Sc4CSeS2 (Imma)

Sc4CSeS2 was derived from Sc4CSe3 (Cmmm) by replacing 66.7% of the Se by S in an ordered pattern, then rearranging the Se and S atoms into a pattern of space group Imma.

How was it computed?
The DFT code relaxed the cell in r2SCAN, with the DFT code's soft PAW datasets, plane waves to 500 eV, Gaussian smearing of 0.1 eV. That geometry also served for the hybrid HSE06. A copy was also relaxed with PBEsol.

Computing times, on virtual CPUs of a shared AMD EPYC server
Method | k-points | One run
r2SCAN | 6×6×6 | 2.2 min on 1 CPU
PBEsol | 6×6×6 | 76 s on 1 CPU
r2SCAN (second run) | 6×6×6 | 93 s on 1 CPU
HSE06 | 6×6×6 | 2.6 min on 12 CPUs
One run is the wall time to compute the 16-atom cell from scratch, at fixed geometry with those k-points, plus any analysis of its bands, orbitals and charges, which differs between methods.

The formation energy's elemental references include diamond-cubic C and the S8 molecule. HSE06 tends to make a metal's bands too wide and its moments too large, so a GGA is often nearer to measurement. The density of states is a broadened average over interpolated bands, and can be 20% or more from the value at the Fermi level itself. The k-mesh alone can make changes of about 3% in the density of states, so its trend here is hardly resolved.

Where are the atoms?
{"space_group": "Imma (No. 74)", "abc_angstrom": [7.202, 10.376, 7.385], "angles": [90, 90, 90], "sites": [["C", "4c", 0.25, 0.25, 0.25], ["Sc", "4e", 0, 0.25, 0.4626], ["Sc", "4e", 0, 0.25, 0.0336], ["Sc", "8g", 0.25, 0.027, 0.25], ["S", "4d", 0.25, 0.25, 0.75], ["Se", "4b", 0, 0, 0.5], ["S", "4a", 0, 0, 0]]}

What does the calculation predict?
Property | Method and value
Formation energy (eV/atom) | r2SCAN gives −1.780, PBEsol gives −1.619
Volume per atom (Å³) | r2SCAN gives 17.25, PBEsol gives 16.66
Bulk modulus (GPa) | PBEsol gives 111
Density of states within 0.4 eV of E_F (states/eV per atom) | r2SCAN gives 0.33, HSE06 gives 0.26, PBEsol gives 0.33

It has no band gap in r2SCAN, and the states at the Fermi level are mainly Sc d. It has none in HSE06 either.

What is known of its stability?
At 0 K, the machine-learned potential PET-OMAD-S finds no imaginary vibration at the zone centre. In r2SCAN another ordering, of space group Cmmm, lies 72 meV/atom lower.